Computed properties of Cd2InVO6 (C2/m)

The starting structure is that of Sr2InTaO6 (C2/m), with Ta replaced by V and Sr replaced by Cd.

How was it computed?
We optimised the atoms and lattice with plane-wave PBEsol in VASP, keeping the symmetry. We then ran the hybrid HSE06 (VASP) on the result. For comparison we relaxed it with the machine-learned potential MACE-MPA-0.

Computing times, on virtual CPUs of a shared server
Method | k-points | One run
PBEsol (VASP) | 5×5×5 | 3.5 min on 1 CPU
mBJ (VASP) | 5×5×5 | 5.1 min on 4 CPUs
HSE06 (VASP) | 3×3×3 | 6.9 min on 12 CPUs
MACE-MPA-0 | n/a | under 1 s on 1 CPU
One run is the wall time to compute the 10-atom cell from scratch, at fixed geometry with those k-points, plus any analysis of its bands, orbitals and charges, which differs between methods.

The HSE06 k-mesh misses a band edge, which was reached by a step of 0.16 eV along the PBEsol bands.

What does the calculation predict?
Property | Method and value
Band gap (eV) | PBEsol gives 1.15, HSE06 gives 2.53
Formation energy (eV/atom) | PBEsol gives −1.624
Volume per atom (Å³) | PBEsol gives 11.63, MACE-MPA-0 gives 12.16
Bulk modulus (GPa) | PBEsol gives 179, MACE-MPA-0 gives 160
Harmonic-mean electron mass (m_e) | PBEsol gives 1.046
Shear modulus (GPa) | PBEsol gives 65, MACE-MPA-0 gives 64

In PBEsol the gap is indirect; the valence edge is mainly O p; the conduction edge is mainly V d.

What is known of its stability?
At 0 K, PBEsol finds it unstable, with imaginary vibration at the zone centre (down to 109i cm⁻¹).

Where are the atoms?
The crystal is monoclinic (C2/m). Its primitive cell in extended XYZ format, in Å:
10
Lattice="-2.6417 -2.7825 -3.8671 -2.6417 2.7825 -3.8671 5.4055 0 0" pbc="T T T"
O -0.647 0 -2.103
O 0.769 0 -5.631
O 1.294 -1.32 -3.35
O -1.172 -1.32 -4.384
O -1.172 1.32 -4.384
O 1.294 1.32 -3.35
V 0.061 0 -3.867
Cd 2.61 0 -1.912
Cd -2.487 0 -5.822
In 0 0 0